WVIr2 (P4/mmm)

This crystal was derived from NbVIr2 (P4/mmm) by replacing Nb by W.

How was it computed?
The geometry is from r2SCAN (our DFT code, 500 eV cutoff) under symmetry constraints. Values from PBEsol (our DFT code) follow a separate relaxation.

Computing times, on virtual CPUs of a shared AMD EPYC server
Method | k-points | One run
r2SCAN (our DFT code) | 14×14×5 | 32 s on 1 CPU
r2SCAN (VASP) | 14×14×5 | not given
PBEsol (our DFT code) | 14×14×5 | 24 s on 1 CPU
SCAN (VASP) | 14×14×5 | not given
TM (VASP) | 14×14×5 | not given
HSE06 (our DFT code) | 11×11×4 | 48 s on 2 CPUs
One run is the wall time to compute the 4-atom cell from scratch, at fixed geometry with those k-points, plus any analysis of its bands, orbitals and charges, which differs between methods.

The plasma energy is the unscreened one, from the bands' slopes on the Fermi surface, which was sampled on a fine grid of its own, and not on the k-mesh. It is not the plasmon's energy, which is shifted by transitions between bands. Among metals that have been measured, Drude fits to optical data mostly come within 10% of such values for simple and noble metals. They are up to about 40% lower for transition metals and their compounds, and lower still for strongly correlated ones. The mean over directions is a root mean square. Spin-orbit coupling can matter with Ir and W: in tests on metals with 5d elements, it lowered the plasma energy by 5% typically and 17% at most. The product ρλ of resistivity and mean free path follows from the Fermi surface alone, which was sampled on a fine grid of its own, and not on the k-mesh. It assumes one mean free path λ for all electrons, and gives neither ρ nor λ by itself. The smaller it is, the less resistivity a thin film's or wire's surfaces add. As a guide to real films it is rough: among metals that have been measured, fits to resistivity against thickness match it for some, and are larger for most, at times tenfold. The mean over directions is a harmonic one, and can be far from the value in any one direction: here the values in the basal plane and along c differ by a factor of up to 1.6. Spin-orbit coupling can matter with Ir and W: in tests on W and Pt, it raised ρλ by 10 to 25%.

Where are the atoms?
Tetragonal, P4/mmm (No. 123), with a = 2.750 Å, c = 7.557 Å
V 1b (0, 0, 1/2)
W 1a (0, 0, 0)
Ir 2h (1/2, 1/2, 0.257)

What does the calculation predict?
Formation energy (eV/atom): r2SCAN gives −0.412, PBEsol gives −0.385
Volume per atom (Å³): r2SCAN gives 14.29, PBEsol gives 14.11
Drude plasma energy (mean over directions), in eV: r2SCAN gives 7.12, PBEsol gives 7.16
Resistivity times mean free path, ρλ (mean over directions), in 10⁻¹⁶ Ω m²: r2SCAN gives 6.53, PBEsol gives 6.18

It has no band gap in r2SCAN, and the states at the Fermi level are mainly V d, Ir d and W d. It has none in HSE06 either.

What is known of its stability?
At 0 K, the machine-learned potential PET-OMat-S finds no imaginary vibration in a supercell of 64 atoms.